Relaxed structures: KTlCu2Cl4

Films of KTlCu2Cl4 were cut with (010) or (100) faces. Each has the bulk's composition, and bare surfaces. Indices refer to the conventional cell of the ordered crystal (I222). On the tetragonal axes of the simpler crystal in which K and Tl aren't told apart, (010) is of the type {100} and (100) is of the type {100}. The in-plane lattice was held at the bulk's, and all atoms relaxed.

KTlCu2Cl4 (I222), relaxed in PBEsol (GPAW):
{"group": "I222", "cell": {"a": 7.318, "b": 7.349, "c": 7.601}, "sites": [["Cl", "8k", 0.199, 0.2946, 0.7819], ["Cu", "4j", 0, 0.5, 0.1749], ["K", "2a", 0, 0, 0], ["Tl", "2c", 0, 0, 0.5]]}

The (100) surface of KTlCu2Cl4 (I222), 11.0 Å film, relaxed in r2SCAN (VASP):
24
Lattice="7.6337 0 0 0 7.454 0 0 0 23.2263" pbc="T T F"
Cl 5.256 1.778 6.56
Cl 2.377 5.676 6.56
Tl 0 3.727 7.737
Cu 5.149 0.154 7.908
Cu 2.485 7.3 7.908
K 3.817 3.727 8.392
Cl 1.991 1.415 9.269
Cl 5.643 6.039 9.269
Cl 6.016 2.228 10.158
Cl 1.618 5.226 10.158
K 0 0 11.613
Tl 3.817 0 11.613
Cu 1.315 3.727 11.613
Cu 6.319 3.727 11.613
Cl 1.618 2.228 13.069
Cl 6.016 5.226 13.069
Cl 5.643 1.415 13.957
Cl 1.991 6.039 13.957
K 3.817 3.727 14.835
Cu 2.485 0.154 15.318
Cu 5.149 7.3 15.318
Tl 0 3.727 15.489
Cl 2.377 1.778 16.666
Cl 5.256 5.676 16.666

The (100) surface of KTlCu2Cl4 (I222), 11.0 Å film, relaxed in PBEsol (GPAW):
24
Lattice="7.6015 0 0 0 7.3496 0 0 0 23.2263" pbc="T T F"
Cl 5.296 1.773 6.59
Cl 2.306 5.577 6.59
Tl 0 3.675 7.836
Cu 5.118 0.165 7.947
Cu 2.484 7.184 7.947
K 3.801 3.675 8.368
Cl 2.01 1.409 9.303
Cl 5.591 5.94 9.303
Cl 5.987 2.178 10.158
Cl 1.615 5.172 10.158
K 0 0 11.613
Tl 3.801 0 11.613
Cu 1.301 3.675 11.613
Cu 6.3 3.675 11.613
Cl 1.615 2.178 13.068
Cl 5.987 5.172 13.068
Cl 5.591 1.409 13.923
Cl 2.01 5.94 13.923
K 3.801 3.675 14.858
Cu 2.484 0.165 15.279
Cu 5.118 7.184 15.279
Tl 0 3.675 15.391
Cl 2.306 1.773 16.636
Cl 5.296 5.577 16.636
